Relaxed structures: SiC

A uniaxial stress strained SiC along [0001]. Positive strain is tensile. The atoms and the rest of the lattice relaxed, so that the only stress is the imposed one.

SiC (R3m), +0.75% uniaxial strain along [0001], relaxed in PBEsol (VASP):
{"group": "R3m", "cell": {"a": 3.079, "c": 98.967}, "sites": [["C", "3a", 0, 0, 0.0577], ["C", "3a", 0, 0, 0.109], ["C", "3a", 0, 0, 0.2116], ["C", "3a", 0, 0, 0.2629], ["C", "3a", 0, 0, 0.3654], ["C", "3a", 0, 0, 0.468], ["C", "3a", 0, 0, 0.5193], ["C", "3a", 0, 0, 0.6218], ["C", "3a", 0, 0, 0.6731], ["C", "3a", 0, 0, 0.75], ["C", "3a", 0, 0, 0.8269], ["C", "3a", 0, 0, 0.9038], ["C", "3a", 0, 0, 0.9807], ["Si", "3a", 0, 0, 0.0769], ["Si", "3a", 0, 0, 0.1282], ["Si", "3a", 0, 0, 0.2307], ["Si", "3a", 0, 0, 0.2821], ["Si", "3a", 0, 0, 0.3846], ["Si", "3a", 0, 0, 0.4872], ["Si", "3a", 0, 0, 0.5385], ["Si", "3a", 0, 0, 0.641], ["Si", "3a", 0, 0, 0.6923], ["Si", "3a", 0, 0, 0.7692], ["Si", "3a", 0, 0, 0.8461], ["Si", "3a", 0, 0, 0.9231], ["Si", "3a", 0, 0, 0]]}

SiC (R3m), +1.5% uniaxial strain along [0001], relaxed in PBEsol (VASP):
{"group": "R3m", "cell": {"a": 3.077, "c": 99.704}, "sites": [["C", "3a", 0, 0, 0.0577], ["C", "3a", 0, 0, 0.109], ["C", "3a", 0, 0, 0.2116], ["C", "3a", 0, 0, 0.2629], ["C", "3a", 0, 0, 0.3654], ["C", "3a", 0, 0, 0.468], ["C", "3a", 0, 0, 0.5193], ["C", "3a", 0, 0, 0.6218], ["C", "3a", 0, 0, 0.6731], ["C", "3a", 0, 0, 0.75], ["C", "3a", 0, 0, 0.8269], ["C", "3a", 0, 0, 0.9038], ["C", "3a", 0, 0, 0.9808], ["Si", "3a", 0, 0, 0.0769], ["Si", "3a", 0, 0, 0.1282], ["Si", "3a", 0, 0, 0.2307], ["Si", "3a", 0, 0, 0.282], ["Si", "3a", 0, 0, 0.3846], ["Si", "3a", 0, 0, 0.4871], ["Si", "3a", 0, 0, 0.5384], ["Si", "3a", 0, 0, 0.641], ["Si", "3a", 0, 0, 0.6923], ["Si", "3a", 0, 0, 0.7692], ["Si", "3a", 0, 0, 0.8461], ["Si", "3a", 0, 0, 0.9231], ["Si", "3a", 0, 0, 0]]}

SiC (R3m), +2.25% uniaxial strain along [0001], relaxed in PBEsol (VASP):
{"group": "R3m", "cell": {"a": 3.075, "c": 100.441}, "sites": [["C", "3a", 0, 0, 0.0577], ["C", "3a", 0, 0, 0.109], ["C", "3a", 0, 0, 0.2116], ["C", "3a", 0, 0, 0.2629], ["C", "3a", 0, 0, 0.3654], ["C", "3a", 0, 0, 0.468], ["C", "3a", 0, 0, 0.5193], ["C", "3a", 0, 0, 0.6219], ["C", "3a", 0, 0, 0.6732], ["C", "3a", 0, 0, 0.75], ["C", "3a", 0, 0, 0.8269], ["C", "3a", 0, 0, 0.9039], ["C", "3a", 0, 0, 0.9808], ["Si", "3a", 0, 0, 0.0769], ["Si", "3a", 0, 0, 0.1282], ["Si", "3a", 0, 0, 0.2307], ["Si", "3a", 0, 0, 0.282], ["Si", "3a", 0, 0, 0.3846], ["Si", "3a", 0, 0, 0.4871], ["Si", "3a", 0, 0, 0.5384], ["Si", "3a", 0, 0, 0.641], ["Si", "3a", 0, 0, 0.6923], ["Si", "3a", 0, 0, 0.7692], ["Si", "3a", 0, 0, 0.8461], ["Si", "3a", 0, 0, 0.923], ["Si", "3a", 0, 0, 0]]}

SiC (R3m), +2.25% uniaxial strain along [0001], other dimensions held, relaxed in PBEsol (VASP):
{"group": "R3m", "cell": {"a": 3.081, "c": 100.441}, "sites": [["C", "3a", 0, 0, 0.0192], ["C", "3a", 0, 0, 0.0961], ["C", "3a", 0, 0, 0.1731], ["C", "3a", 0, 0, 0.25], ["C", "3a", 0, 0, 0.3268], ["C", "3a", 0, 0, 0.3782], ["C", "3a", 0, 0, 0.4807], ["C", "3a", 0, 0, 0.532], ["C", "3a", 0, 0, 0.6346], ["C", "3a", 0, 0, 0.7371], ["C", "3a", 0, 0, 0.7884], ["C", "3a", 0, 0, 0.891], ["C", "3a", 0, 0, 0.9423], ["Si", "3a", 0, 0, 0], ["Si", "3a", 0, 0, 0.077], ["Si", "3a", 0, 0, 0.1539], ["Si", "3a", 0, 0, 0.2308], ["Si", "3a", 0, 0, 0.3077], ["Si", "3a", 0, 0, 0.359], ["Si", "3a", 0, 0, 0.4616], ["Si", "3a", 0, 0, 0.5129], ["Si", "3a", 0, 0, 0.6154], ["Si", "3a", 0, 0, 0.718], ["Si", "3a", 0, 0, 0.7693], ["Si", "3a", 0, 0, 0.8718], ["Si", "3a", 0, 0, 0.9231]]}
